Relaxed structures: Ta2V3CN4

In Ta2V3CN4, every V atom was replaced by Mo or W. Each began in the structure of Ta2V3CN4, and the atoms and the lattice relaxed within its symmetry.

Ta2V3CN4 (P3m1), relaxed in r2SCAN+rVV10 (VASP):
{"group": "P3m1", "cell": {"a": 2.85, "c": 13.679}, "sites": [["C", "1b", "1/3", "2/3", 0.9896], ["N", "1b", "1/3", "2/3", 0.2066], ["N", "1b", "1/3", "2/3", 0.3962], ["N", "1b", "1/3", "2/3", 0.6083], ["N", "1b", "1/3", "2/3", 0.7972], ["Ta", "1c", "2/3", "1/3", 0.0974], ["Ta", "1c", "2/3", "1/3", 0.5025], ["V", "1c", "2/3", "1/3", 0.3006], ["V", "1c", "2/3", "1/3", 0.705], ["V", "1c", "2/3", "1/3", 0.8964]]}

Ta2W3CN4 (P3m1), relaxed in r2SCAN+rVV10 (VASP):
{"group": "P3m1", "cell": {"a": 2.902, "c": 14.321}, "sites": [["C", "1b", "1/3", "2/3", 0.9945], ["N", "1b", "1/3", "2/3", 0.2042], ["N", "1b", "1/3", "2/3", 0.3993], ["N", "1b", "1/3", "2/3", 0.6025], ["N", "1b", "1/3", "2/3", 0.7989], ["Ta", "1c", "2/3", "1/3", 0.0986], ["Ta", "1c", "2/3", "1/3", 0.501], ["W", "1c", "2/3", "1/3", 0.3005], ["W", "1c", "2/3", "1/3", 0.7008], ["W", "1c", "2/3", "1/3", 0.8997]]}

Ta2Mo3CN4 (P3m1), held on the lattice of Ta2V3CN4, relaxed in PBE (VASP):
{"group": "P3m1", "cell": {"a": 2.865, "c": 13.738}, "sites": [["C", "1b", "1/3", "2/3", 0.9948], ["Mo", "1c", "2/3", "1/3", 0.3008], ["Mo", "1c", "2/3", "1/3", 0.7012], ["Mo", "1c", "2/3", "1/3", 0.8985], ["N", "1b", "1/3", "2/3", 0.203], ["N", "1b", "1/3", "2/3", 0.4005], ["N", "1b", "1/3", "2/3", 0.602], ["N", "1b", "1/3", "2/3", 0.7987], ["Ta", "1c", "2/3", "1/3", 0.0994], ["Ta", "1c", "2/3", "1/3", 0.5012]]}
